Relaxed structures: Ta3NbS8

One point defect at a time was put into Ta3NbS8: S vacancy (site 1 of 4); Nb-on-Ta antisite (site 1 of 2); Ta vacancy (site 2 of 2). The perfect cell has 24 atoms. Its lattice was held, and the atoms relaxed.

A neutral S vacancy (site 1 of 4) in Ta3NbS8 (C2/m), 24-atom cell, relaxed in PBE+D3(BJ) (VASP):
23
Lattice="-0.4304 3.3292 5.7463 0.4304 3.3292 -5.7463 -11.931 -1.6646 0.023" pbc="T T T"
S -10.042 1.665 -4.641
S -4.174 3.339 -3.222
Ta 0.207 3.33 -2.872
S -7.333 1.665 -2.514
S -10.252 0.001 -1.782
S -10.253 3.328 -1.783
Ta -5.85 0.048 -1.398
Ta -5.85 3.28 -1.398
S -1.485 3.329 -1.081
S -4.387 4.993 -0.365
Nb -0.014 1.664 0.001
Nb -0.009 4.995 0.001
S -7.551 -0.012 0.379
S -7.551 3.341 0.379
S -10.466 1.664 1.104
Ta -6.059 1.664 1.389
Ta -6.055 4.994 1.447
S -1.696 1.666 1.811
S -1.694 4.993 1.811
S -4.605 3.319 2.524
Ta -0.218 3.329 2.875
S -7.67 1.664 3.253
S -1.914 3.33 4.664

A neutral Nb-on-Ta antisite (site 1 of 2) in Ta3NbS8 (C2/m), 24-atom cell, relaxed in PBE+D3(BJ) (VASP):
24
Lattice="-0.4304 3.3292 5.7463 0.4304 3.3292 -5.7463 -11.931 -1.6646 0.023" pbc="T T T"
S -10.03 1.664 -4.642
Ta -5.643 1.665 -4.298
S -4.172 3.329 -3.233
Ta 0.215 3.329 -2.874
S -7.327 1.657 -2.502
S -10.246 0 -1.786
S -10.245 3.329 -1.786
Ta -5.857 0 -1.424
Nb -5.857 3.329 -1.424
S -1.473 3.329 -1.082
S -4.387 1.657 -0.347
S -4.387 5.001 -0.347
Nb -0.001 1.664 -0.001
Nb 0 4.994 -0.001
S -7.542 0 0.376
S -7.544 3.329 0.384
S -10.46 1.665 1.104
Ta -6.073 1.665 1.449
S -1.685 1.665 1.808
S -1.685 4.994 1.808
S -4.605 3.329 2.522
Ta -0.215 3.329 2.872
S -7.758 1.672 3.244
S -1.902 3.329 4.664

A neutral Ta vacancy (site 2 of 2) in Ta3NbS8 (C2/m), 24-atom cell, relaxed in PBE+D3(BJ) (VASP):
23
Lattice="-0.4304 3.3292 5.7463 0.4304 3.3292 -5.7463 -11.931 -1.6646 0.023" pbc="T T T"
S -10.095 1.67 -4.625
S -4.181 3.317 -3.225
S -7.336 1.65 -2.496
S -10.323 0.017 -1.778
S -10.33 3.327 -1.809
Ta -5.866 3.315 -1.426
S -1.422 3.335 -1.105
S -4.395 1.655 -0.349
S -4.396 4.978 -0.349
Nb -0.028 1.792 -0.178
Nb -11.919 3.456 0.193
S -7.552 -0.016 0.373
S -7.552 3.319 0.375
S -10.489 1.666 1.092
Ta -6.082 1.65 1.45
Ta -6.082 4.981 1.45
S -1.618 1.661 1.825
S -1.624 5.011 1.794
S -4.61 3.315 2.518
Ta -0.224 3.178 2.869
S -7.768 1.652 3.253
Ta -6.295 3.316 4.322
S -1.89 3.331 4.67
